Sr2MnAlF9 (P21)

The starting structure is that of Ba2CuAlF9 (P21), with Cu replaced by Mn, and Ba replaced by Sr.

VASP relaxed the atoms and the lattice in PBE+U, with PBE PAW potentials (F, Al, Mn_pv, Sr_sv), a 520 eV cutoff, Gaussian smearing of 0.05 eV, U = 3.9 eV on Mn d and 4×3×3 k-points along the computed cell's own vectors. r2SCAN was run once at that geometry, with no U, from the same starting spins. The spins are collinear and spin–orbit coupling is left out, so no moment has an orbital part. An atom's moment is the part within a sphere round it, so the atoms' moments needn't add up to the cell's. In a test, such moments on V to Ni lay typically 0.2 to 0.4 μB from measured ordered moments. In a test, a search of spin orders like the one below ended with antiparallel spins for three in four known antiferromagnets, and with parallel ones for seven in eight ferromagnets.

Computing times, on virtual CPUs of a shared server
Method | k-points | Work | Runs | Total CPU time
PBE+U (VASP) | 4×3×3 | 1 cell of 26 atoms, relaxed | 3 | 1.8 h
r2SCAN (VASP) | 4×3×3 | 1 cell of 26 atoms, fixed geometry | 1 | 77 min
A total includes any relaxation, mostly from another method's geometry, and further runs for band edges, spin states, other properties or references, whose cells and meshes can differ.

The atoms moved far, or the cell changed much in shape, as it relaxed. So its bonds may not be those of the starting structure. The PBE+U formation energy is against the pure elements, each relaxed by the same method but with no U on Mn. It includes the fitted corrections of Wang et al. (2021) that the Materials Project uses: −0.462 eV for each F and −1.668 eV for each Mn. In a test on known compounds, such values lay typically 0.05 eV per atom from measured enthalpies, and over 0.18 in one case of ten. It doesn't show whether the crystal is stable against other compounds.

The crystal is monoclinic, P21 (No. 4), with a = 5.927 Å, b = 7.473 Å, c = 8.491 Å, β = 94.4°. These and the sites are of the conventional cell, and the computed one has 26 atoms.

Element | Site | Position | Spin moment in PBE+U (μB) | Spin moment in r2SCAN (μB)
F | 2a | 0.0939, 0.8835, 0.1765 | 0.03 | 0.04
F | 2a | 0.9524, 0.2405, 0.2794 | 0.00 | 0.00
F | 2a | 0.3943, 0.3065, 0.8197 | 0.03 | 0.04
F | 2a | 0.5320, 0.1591, 0.2697 | 0.00 | 0.00
F | 2a | 0.1346, 0.5210, 0.0806 | 0.03 | 0.04
F | 2a | 0.2440, 0.7670, 0.4726 | 0.02 | 0.02
F | 2a | 0.1437, 0.0569, 0.6065 | 0.00 | 0.00
F | 2a | 0.6284, 0.4511, 0.1298 | 0.01 | 0.01
F | 2a | 0.4289, 0.4581, 0.3903 | 0.02 | 0.02
Al | 2a | 0.6929, 0.3602, 0.3234 | 0.00 | 0.00
Mn | 2a | 0.3213, 0.6771, 0.2352 | 4.66 | 4.59
Sr | 2a | 0.1976, 0.1868, 0.0487 | 0.00 | 0.00
Sr | 2a | 0.1519, 0.4322, 0.6059 | 0.00 | 0.00

Net spin moment of the 26-atom cell: PBE+U gives 10.00 μB, r2SCAN gives 10.00 μB
Formation energy: PBE+U gives −3.821 eV/atom
Volume: PBE+U gives 14.42 Å³ per atom

In PBE+U the state given has parallel spins, and a gap at the computed k-points. Its spins started with sizes of 5 μB on Mn. The crystal was first relaxed from a start with parallel spins, and one other pattern of signs was then tried at that geometry. The first state is the one given. The other had antiparallel spins that cancel, and lay within 1 meV per atom of Mn of it, above or below. So small a difference leaves the true order open. The relaxation kept the symmetry of the atoms and their starting spins. Any distortions of under 0.02 Å were then averaged out.